Relaxed structures: C5H3Cl2HgI2N

In C5H3Cl2HgI2N, every N atom was replaced by P, As or Bi. Each began in the structure of C5H3Cl2HgI2N, and the atoms and the lattice relaxed within its symmetry.

C5H3Cl2HgI2N (C2/c), relaxed in r2SCAN+D3(BJ) (our DFT code):
{"group": "C2/c", "cell": {"a": 30.095, "b": 4.3, "c": 18.587, "beta": 115.05}, "sites": [["C", "8f", 0.0957, 0.4402, 0.1507], ["C", "8f", 0.1069, 0.4243, 0.2313], ["C", "8f", 0.1486, 0.4296, 0.7862], ["C", "8f", 0.1638, 0.2539, 0.6757], ["C", "8f", 0.1772, 0.267, 0.7569], ["Cl", "8f", 0.0687, 0.224, 0.2625], ["Cl", "8f", 0.2298, 0.0812, 0.8212], ["H", "8f", 0.0638, 0.324, 0.1068], ["H", "8f", 0.1585, 0.4422, 0.8493], ["H", "8f", 0.1853, 0.1252, 0.6515], ["Hg", "8f", 0.1056, 0.3949, 0.478], ["I", "8f", 0.0313, 0.2018, 0.9245], ["I", "8f", 0.1834, 0.068, 0.4904], ["N", "8f", 0.1239, 0.4005, 0.6246]]}

C5H3Cl2HgI2N (C2/c), relaxed in rVV10 (our DFT code):
{"group": "C2/c", "cell": {"a": 29.677, "b": 4.309, "c": 18.506, "beta": 115.01}, "sites": [["C", "8f", 0.0955, 0.4343, 0.1514], ["C", "8f", 0.1071, 0.4187, 0.2328], ["C", "8f", 0.1492, 0.4311, 0.7881], ["C", "8f", 0.1641, 0.2494, 0.6763], ["C", "8f", 0.1779, 0.2634, 0.7583], ["Cl", "8f", 0.0683, 0.2133, 0.2648], ["Cl", "8f", 0.2313, 0.0714, 0.8232], ["H", "8f", 0.0633, 0.3141, 0.1071], ["H", "8f", 0.1594, 0.4438, 0.8518], ["H", "8f", 0.1856, 0.1163, 0.6516], ["Hg", "8f", 0.1052, 0.3924, 0.4762], ["I", "8f", 0.0283, 0.1955, 0.9206], ["I", "8f", 0.1857, 0.0517, 0.4914], ["N", "8f", 0.1238, 0.4013, 0.6247]]}

C5H3Cl2HgI2N (C2/c), relaxed in r2SCAN+D3(BJ)+SOC (our DFT code):
{"group": "C2/c", "cell": {"a": 30.127, "b": 4.293, "c": 18.596, "beta": 115.1}, "sites": [["C", "8f", 0.0954, 0.4418, 0.6503], ["C", "8f", 0.1066, 0.426, 0.7309], ["C", "8f", 0.1483, 0.4286, 0.2859], ["C", "8f", 0.1638, 0.2539, 0.1756], ["C", "8f", 0.1771, 0.267, 0.2568], ["Cl", "8f", 0.0683, 0.2265, 0.7619], ["Cl", "8f", 0.2298, 0.0825, 0.3212], ["H", "8f", 0.0635, 0.3262, 0.6063], ["H", "8f", 0.1581, 0.4409, 0.3489], ["H", "8f", 0.1854, 0.1262, 0.1515], ["Hg", "8f", 0.1055, 0.393, 0.9784], ["I", "8f", 0.0317, 0.2003, 0.4248], ["I", "8f", 0.1835, 0.0734, 0.99], ["N", "8f", 0.1238, 0.3996, 0.1244]]}

C5H3Cl2HgI2N (C2/c), relaxed in LDA (CP2K):
{"group": "C2/c", "cell": {"a": 29.398, "b": 4.198, "c": 17.977, "beta": 115.59}, "sites": [["C", "8f", 0.0943, 0.449, 0.6495], ["C", "8f", 0.1071, 0.4257, 0.7331], ["C", "8f", 0.1502, 0.4259, 0.2898], ["C", "8f", 0.1638, 0.2325, 0.1754], ["C", "8f", 0.1788, 0.2531, 0.2596], ["Cl", "8f", 0.0691, 0.2146, 0.7655], ["Cl", "8f", 0.2326, 0.0636, 0.3261], ["H", "8f", 0.061, 0.3291, 0.6032], ["H", "8f", 0.1614, 0.445, 0.3561], ["H", "8f", 0.1854, 0.0961, 0.1496], ["Hg", "8f", 0.1022, 0.3525, 0.9791], ["I", "8f", 0.0294, 0.194, 0.4186], ["I", "8f", 0.1865, 0.074, 0.9898], ["N", "8f", 0.1225, 0.3819, 0.1228]]}

C5H3Cl2HgI2P (C2/c), relaxed in rVV10 (our DFT code):
{"group": "C2/c", "cell": {"a": 28.779, "b": 4.31, "c": 19.644, "beta": 107.99}, "sites": [["C", "8f", 0.0862, 0.4037, 0.1768], ["C", "8f", 0.106, 0.3534, 0.25], ["C", "8f", 0.151, 0.4693, 0.2927], ["C", "8f", 0.1688, 0.2645, 0.6918], ["C", "8f", 0.1801, 0.3459, 0.7636], ["Cl", "8f", 0.0719, 0.1312, 0.2927], ["Cl", "8f", 0.2349, 0.2052, 0.8236], ["H", "8f", 0.0505, 0.3061, 0.1485], ["H", "8f", 0.1636, 0.416, 0.3497], ["H", "8f", 0.1942, 0.1204, 0.6746], ["Hg", "8f", 0.1077, 0.3798, 0.4725], ["I", "8f", 0.0306, 0.2197, 0.9344], ["I", "8f", 0.186, 0.0031, 0.9905], ["P", "8f", 0.1148, 0.3732, 0.6278]]}

C5H3Cl2HgI2P (C2/c), relaxed in r2SCAN+D3(BJ)+SOC (our DFT code):
{"group": "C2/c", "cell": {"a": 29.626, "b": 4.283, "c": 19.657, "beta": 109.5}, "sites": [["C", "8f", 0.088, 0.4098, 0.6716], ["C", "8f", 0.1068, 0.3665, 0.7455], ["C", "8f", 0.1506, 0.4834, 0.7897], ["C", "8f", 0.169, 0.264, 0.1894], ["C", "8f", 0.1796, 0.339, 0.2616], ["Cl", "8f", 0.0732, 0.1534, 0.7867], ["Cl", "8f", 0.2329, 0.2002, 0.3227], ["H", "8f", 0.0534, 0.3106, 0.642], ["H", "8f", 0.1624, 0.4364, 0.847], ["H", "8f", 0.1941, 0.1246, 0.173], ["Hg", "8f", 0.1064, 0.3829, 0.9738], ["I", "8f", 0.033, 0.2196, 0.4311], ["I", "8f", 0.1828, 0.0285, 0.9888], ["P", "8f", 0.1167, 0.3764, 0.1243]]}

C5H3Cl2HgI2P (C2/c), relaxed in LDA (CP2K):
{"group": "C2/c", "cell": {"a": 28.487, "b": 4.158, "c": 18.883, "beta": 107.73}, "sites": [["C", "8f", 0.0865, 0.3952, 0.1703], ["C", "8f", 0.1062, 0.3358, 0.2455], ["C", "8f", 0.1513, 0.4502, 0.2898], ["C", "8f", 0.1701, 0.2665, 0.6876], ["C", "8f", 0.181, 0.358, 0.7612], ["Cl", "8f", 0.0721, 0.1077, 0.2885], ["Cl", "8f", 0.2354, 0.2214, 0.8232], ["H", "8f", 0.0503, 0.2989, 0.1398], ["H", "8f", 0.1636, 0.3894, 0.349], ["H", "8f", 0.196, 0.1153, 0.6702], ["Hg", "8f", 0.1058, 0.3394, 0.4801], ["I", "8f", 0.0312, 0.2216, 0.9295], ["I", "8f", 0.1816, 0.0697, 0.9837], ["P", "8f", 0.1159, 0.3687, 0.6231]]}

C5H3Cl2HgI2As (C2/c), relaxed in rVV10 (our DFT code):
{"group": "C2/c", "cell": {"a": 28.416, "b": 4.348, "c": 20.035, "beta": 107.11}, "sites": [["As", "8f", 0.107, 0.3047, 0.6327], ["C", "8f", 0.0808, 0.4527, 0.1903], ["C", "8f", 0.1053, 0.3955, 0.2597], ["C", "8f", 0.1518, 0.4943, 0.7974], ["C", "8f", 0.1672, 0.2099, 0.6982], ["C", "8f", 0.1796, 0.3034, 0.7672], ["Cl", "8f", 0.0746, 0.1624, 0.3066], ["Cl", "8f", 0.2359, 0.1672, 0.8242], ["H", "8f", 0.0439, 0.3599, 0.1675], ["H", "8f", 0.1668, 0.4441, 0.3523], ["H", "8f", 0.1925, 0.064, 0.6808], ["Hg", "8f", 0.1115, 0.3948, 0.4724], ["I", "8f", 0.0333, 0.2186, 0.9426], ["I", "8f", 0.1889, 0.0004, 0.4994]]}

C5H3Cl2HgI2As (C2/c), relaxed in LDA (CP2K):
{"group": "C2/c", "cell": {"a": 27.722, "b": 4.224, "c": 19.211, "beta": 105.88}, "sites": [["As", "8f", 0.1068, 0.2961, 0.6292], ["C", "8f", 0.0809, 0.4486, 0.1876], ["C", "8f", 0.1055, 0.391, 0.2588], ["C", "8f", 0.1521, 0.4927, 0.7964], ["C", "8f", 0.1675, 0.2017, 0.6933], ["C", "8f", 0.1801, 0.2964, 0.7644], ["Cl", "8f", 0.0752, 0.1528, 0.3077], ["Cl", "8f", 0.2362, 0.1561, 0.8209], ["H", "8f", 0.0433, 0.3532, 0.1645], ["H", "8f", 0.1672, 0.4459, 0.3534], ["H", "8f", 0.1931, 0.0497, 0.6742], ["Hg", "8f", 0.1106, 0.3615, 0.4811], ["I", "8f", 0.0337, 0.2232, 0.9416], ["I", "8f", 0.187, 0.0529, 0.9952]]}

C5H3Cl2HgI2Bi (C2/c), relaxed in rVV10 (our DFT code):
{"group": "C2/c", "cell": {"a": 31.693, "b": 4.285, "c": 20.157, "beta": 117.95}, "sites": [["Bi", "8f", 0.1481, 0.2647, 0.6398], ["C", "8f", 0.0958, 0.3242, 0.6811], ["C", "8f", 0.1053, 0.4885, 0.7452], ["C", "8f", 0.147, 0.3574, 0.2964], ["C", "8f", 0.1893, 0.3434, 0.2905], ["C", "8f", 0.1987, 0.4567, 0.2349], ["Cl", "8f", 0.0571, 0.4844, 0.2691], ["Cl", "8f", 0.2368, 0.1388, 0.3667], ["H", "8f", 0.0609, 0.2163, 0.6494], ["H", "8f", 0.1466, 0.24, 0.344], ["H", "8f", 0.2337, 0.4167, 0.2386], ["Hg", "8f", 0.0956, 0.4719, 0.9439], ["I", "8f", 0.0276, 0.1313, 0.4377], ["I", "8f", 0.1767, 0.168, 0.9767]]}

C5H3Cl2HgI2Bi (C2/c), relaxed in LDA (CP2K):
{"group": "C2/c", "cell": {"a": 31.377, "b": 4.19, "c": 19.373, "beta": 117.99}, "sites": [["Bi", "8f", 0.1486, 0.2569, 0.6386], ["C", "8f", 0.0972, 0.3128, 0.6806], ["C", "8f", 0.106, 0.4878, 0.7454], ["C", "8f", 0.1475, 0.3512, 0.2972], ["C", "8f", 0.1897, 0.3374, 0.2908], ["C", "8f", 0.1985, 0.4534, 0.2326], ["Cl", "8f", 0.058, 0.4838, 0.2693], ["Cl", "8f", 0.2371, 0.1312, 0.3677], ["H", "8f", 0.0624, 0.1934, 0.6485], ["H", "8f", 0.1472, 0.2258, 0.3464], ["H", "8f", 0.2335, 0.4111, 0.2349], ["Hg", "8f", 0.0971, 0.4946, 0.443], ["I", "8f", 0.0319, 0.0563, 0.4329], ["I", "8f", 0.1774, 0.1898, 0.9764]]}
